Relaxed structures: CsVCl3

Films of CsVCl3 with (11-20) faces were cut to different thicknesses. Each has the bulk's composition, and bare surfaces. The in-plane lattice was held at the bulk's, and all atoms relaxed.

CsVCl3 (P63/mmc), spin-polarized, not the ground state, relaxed in HSE06:
{"group": "P6_3/mmc", "cell": {"a": 7.361, "c": 6.263}, "sites": [["Cl", "6h", 0.1529, 0.3059, 0.75], ["Cs", "2c", "1/3", "2/3", 0.25], ["V", "2a", 0, 0, 0]]}

The (11-20) surface of CsVCl3 (P63/mmc), 7.2 Å film, spin-polarized, not the ground state, relaxed in HSE06:
20
Lattice="6.2626 0 0 0 12.7498 0 0 0 19.963" pbc="T T F"
Cl 4.697 5.399 6.675
Cl 1.566 7.351 6.675
Cs 4.697 2.413 8.28
Cl 1.566 4.403 8.3
V 0 6.375 8.292
V 3.131 6.375 8.292
Cl 4.697 8.347 8.3
Cs 1.566 10.337 8.28
Cl 1.566 0.922 9.885
Cl 4.697 11.828 9.885
Cl 4.697 5.453 10.078
Cl 1.566 7.296 10.078
V 0 0 11.671
V 3.131 0 11.671
Cl 4.697 1.972 11.663
Cs 1.566 3.962 11.682
Cs 4.697 8.788 11.682
Cl 1.566 10.778 11.663
Cl 1.566 0.976 13.288
Cl 4.697 11.774 13.288

The (11-20) surface of CsVCl3 (P63/mmc), 7.2 Å film, spin-polarized, not the ground state, relaxed in PBEsol:
20
Lattice="5.7631 0 0 0 12.4436 0 0 0 19.963" pbc="T T F"
Cl 4.322 5.272 6.695
Cl 1.441 7.171 6.695
Cs 4.322 2.335 8.309
Cl 1.441 4.267 8.319
V 0 6.222 8.333
V 2.882 6.222 8.333
Cl 4.322 8.177 8.319
Cs 1.441 10.109 8.309
Cl 1.441 0.928 9.867
Cl 4.322 11.516 9.867
Cl 4.322 5.294 10.096
Cl 1.441 7.15 10.096
V 0 0 11.63
V 2.882 0 11.63
Cl 4.322 1.955 11.644
Cl 1.441 10.489 11.644
Cs 1.441 3.887 11.654
Cs 4.322 8.557 11.654
Cl 1.441 0.949 13.268
Cl 4.322 11.494 13.268

The (11-20) surface of CsVCl3 (P63/mmc), 7.2 Å film, spin-polarized, not the ground state, relaxed in r2SCAN:
20
Lattice="6.197 0 0 0 12.5812 0 0 0 19.963" pbc="T T F"
Cl 4.648 5.322 6.65
Cl 1.549 7.259 6.65
Cs 4.648 2.346 8.294
Cl 1.549 4.314 8.279
V 0 6.291 8.275
V 3.098 6.291 8.275
Cl 4.648 8.267 8.279
Cs 1.549 10.236 8.294
Cl 1.549 0.928 9.894
Cl 4.648 11.653 9.894
Cl 4.648 5.363 10.069
Cl 1.549 7.218 10.069
V 0 0 11.688
V 3.098 0 11.688
Cl 4.648 1.977 11.684
Cs 1.549 3.945 11.669
Cs 4.648 8.636 11.669
Cl 1.549 10.605 11.684
Cl 1.549 0.968 13.313
Cl 4.648 11.613 13.313

The (11-20) surface of CsVCl3 (P63/mmc), 10.8 Å film, spin-polarized, not the ground state, relaxed in HSE06:
30
Lattice="6.2626 0 0 0 12.7498 0 0 0 23.556" pbc="T T F"
Cl 4.697 5.388 6.495
Cl 1.566 7.362 6.495
V 0 6.375 8.109
V 3.131 6.375 8.109
Cl 1.566 4.393 8.175
Cl 4.697 8.356 8.175
Cs 4.697 2.472 8.263
Cs 1.566 10.278 8.263
Cl 4.697 5.432 9.865
Cl 1.566 7.318 9.865
Cl 1.566 0.944 10.065
Cl 4.697 11.805 10.065
V 0 0 11.778
V 3.131 0 11.778
Cl 4.697 1.95 11.778
Cs 1.566 4.327 11.778
Cs 4.697 8.423 11.778
Cl 1.566 10.799 11.778
Cl 1.566 0.944 13.491
Cl 4.697 11.805 13.491
Cl 4.697 5.432 13.691
Cl 1.566 7.318 13.691
Cs 4.697 2.472 15.293
Cs 1.566 10.278 15.293
Cl 1.566 4.393 15.381
V 0 6.375 15.447
V 3.131 6.375 15.447
Cl 4.697 8.356 15.381
Cl 4.697 5.388 17.061
Cl 1.566 7.362 17.061

The (11-20) surface of CsVCl3 (P63/mmc), 10.8 Å film, spin-polarized, not the ground state, relaxed in PBEsol:
30
Lattice="5.7631 0 0 0 12.4436 0 0 0 23.556" pbc="T T F"
Cl 4.322 5.253 6.575
Cl 1.441 7.191 6.575
Cl 1.441 4.26 8.243
V 0 6.222 8.205
V 2.882 6.222 8.205
Cl 4.322 8.184 8.243
Cs 4.322 2.383 8.338
Cs 1.441 10.061 8.338
Cl 4.322 5.276 9.943
Cl 1.441 7.168 9.943
Cl 1.441 0.941 10.069
Cl 4.322 11.502 10.069
V 0 0 11.778
V 2.882 0 11.778
Cl 4.322 1.943 11.778
Cs 1.441 4.21 11.778
Cs 4.322 8.234 11.778
Cl 1.441 10.5 11.778
Cl 1.441 0.941 13.487
Cl 4.322 11.502 13.487
Cl 4.322 5.276 13.613
Cl 1.441 7.168 13.613
Cs 4.322 2.383 15.218
Cs 1.441 10.061 15.218
Cl 1.441 4.26 15.313
Cl 4.322 8.184 15.313
V 0 6.222 15.351
V 2.882 6.222 15.351
Cl 4.322 5.253 16.981
Cl 1.441 7.191 16.981

The (11-20) surface of CsVCl3 (P63/mmc), 10.8 Å film, spin-polarized, not the ground state, relaxed in r2SCAN:
30
Lattice="6.197 0 0 0 12.5812 0 0 0 23.556" pbc="T T F"
Cl 4.648 5.313 6.518
Cl 1.549 7.268 6.518
V 0 6.291 8.143
V 3.098 6.291 8.143
Cl 1.549 4.303 8.2
Cl 4.648 8.278 8.2
Cs 4.648 2.396 8.285
Cs 1.549 10.185 8.285
Cl 4.648 5.342 9.905
Cl 1.549 7.239 9.905
Cl 1.549 0.95 10.06
Cl 4.648 11.632 10.06
V 0 0 11.778
V 3.098 0 11.778
Cl 4.648 1.954 11.778
Cs 1.549 4.258 11.778
Cs 4.648 8.324 11.778
Cl 1.549 10.627 11.778
Cl 1.549 0.95 13.496
Cl 4.648 11.632 13.496
Cl 4.648 5.342 13.651
Cl 1.549 7.239 13.651
Cs 4.648 2.396 15.271
Cs 1.549 10.185 15.271
Cl 1.549 4.303 15.356
V 0 6.291 15.413
V 3.098 6.291 15.413
Cl 4.648 8.278 15.356
Cl 4.648 5.313 17.038
Cl 1.549 7.268 17.038

The (11-20) surface of CsVCl3 (P63/mmc), 14.4 Å film, spin-polarized, not the ground state, relaxed in HSE06:
40
Lattice="6.2626 0 0 0 12.7498 0 0 0 27.149" pbc="T T F"
Cl 4.697 5.4 6.512
Cl 1.566 7.35 6.512
V 0 6.375 8.134
V 3.131 6.375 8.134
Cs 4.697 2.465 8.203
Cl 1.566 4.399 8.198
Cl 4.697 8.351 8.198
Cs 1.566 10.284 8.203
Cl 1.566 0.937 9.894
Cl 4.697 5.429 9.894
Cl 1.566 7.321 9.894
Cl 4.697 11.813 9.894
V 0 0 11.615
V 3.131 0 11.615
Cl 4.697 1.95 11.661
Cl 1.566 10.8 11.661
Cs 1.566 4.298 11.768
Cs 4.697 8.452 11.768
Cl 1.566 0.982 13.292
Cl 4.697 11.768 13.292
Cl 4.697 5.393 13.857
Cl 1.566 7.357 13.857
Cs 4.697 2.077 15.381
Cs 1.566 10.673 15.381
Cl 1.566 4.425 15.488
V 0 6.375 15.534
V 3.131 6.375 15.534
Cl 4.697 8.325 15.488
Cl 1.566 0.946 17.255
Cl 4.697 5.438 17.255
Cl 1.566 7.312 17.255
Cl 4.697 11.803 17.255
Cs 1.566 3.91 18.946
Cs 4.697 8.84 18.946
V 0 0 19.015
V 3.131 0 19.015
Cl 4.697 1.976 18.951
Cl 1.566 10.774 18.951
Cl 1.566 0.975 20.637
Cl 4.697 11.775 20.637

The (11-20) surface of CsVCl3 (P63/mmc), 14.4 Å film, spin-polarized, not the ground state, relaxed in PBEsol:
40
Lattice="5.7631 0 0 0 12.4436 0 0 0 27.149" pbc="T T F"
Cl 4.322 5.265 6.624
Cl 1.441 7.178 6.624
Cs 4.322 2.378 8.318
Cl 1.441 4.264 8.296
V 0 6.222 8.262
V 2.882 6.222 8.262
Cl 4.322 8.18 8.296
Cs 1.441 10.066 8.318
Cl 1.441 0.943 9.962
Cl 4.322 5.273 10.002
Cl 1.441 7.171 10.002
Cl 4.322 11.501 9.962
V 0 0 11.672
V 2.882 0 11.672
Cl 4.322 1.944 11.713
Cl 1.441 10.5 11.713
Cs 1.441 4.184 11.809
Cs 4.322 8.259 11.809
Cl 1.441 0.969 13.351
Cl 4.322 11.474 13.351
Cl 4.322 5.252 13.798
Cl 1.441 7.191 13.798
Cs 4.322 2.038 15.341
Cs 1.441 10.406 15.341
Cl 1.441 4.278 15.436
Cl 4.322 8.165 15.436
V 0 6.222 15.477
V 2.882 6.222 15.477
Cl 1.441 0.949 17.147
Cl 4.322 11.494 17.147
Cl 4.322 5.279 17.188
Cl 1.441 7.165 17.188
Cs 1.441 3.844 18.831
Cs 4.322 8.6 18.831
V 0 0 18.887
V 2.882 0 18.887
Cl 4.322 1.958 18.853
Cl 1.441 10.486 18.853
Cl 1.441 0.957 20.525
Cl 4.322 11.487 20.525

The (11-20) surface of CsVCl3 (P63/mmc), 14.4 Å film, spin-polarized, not the ground state, relaxed in r2SCAN:
40
Lattice="6.197 0 0 0 12.5812 0 0 0 27.149" pbc="T T F"
Cl 4.648 5.323 6.546
Cl 1.549 7.258 6.546
Cl 1.549 4.309 8.23
V 0 6.291 8.176
V 3.098 6.291 8.176
Cl 4.648 8.273 8.23
Cs 4.648 2.389 8.255
Cs 1.549 10.192 8.255
Cl 1.549 0.946 9.941
Cl 4.648 5.339 9.942
Cl 1.549 7.242 9.942
Cl 4.648 11.635 9.941
V 0 0 11.668
V 3.098 0 11.668
Cl 4.648 1.956 11.708
Cl 1.549 10.625 11.708
Cs 1.549 4.229 11.776
Cs 4.648 8.352 11.776
Cl 1.549 0.982 13.35
Cl 4.648 11.599 13.35
Cl 4.648 5.309 13.799
Cl 1.549 7.273 13.799
Cs 4.648 2.061 15.373
Cl 1.549 4.335 15.441
Cl 4.648 8.247 15.441
Cs 1.549 10.52 15.373
V 0 6.291 15.481
V 3.098 6.291 15.481
Cl 1.549 0.952 17.207
Cl 4.648 5.344 17.208
Cl 1.549 7.237 17.208
Cl 4.648 11.629 17.207
Cl 4.648 1.982 18.919
Cs 1.549 3.901 18.894
Cs 4.648 8.68 18.894
Cl 1.549 10.599 18.919
V 0 0 18.973
V 3.098 0 18.973
Cl 1.549 0.968 20.603
Cl 4.648 11.613 20.603
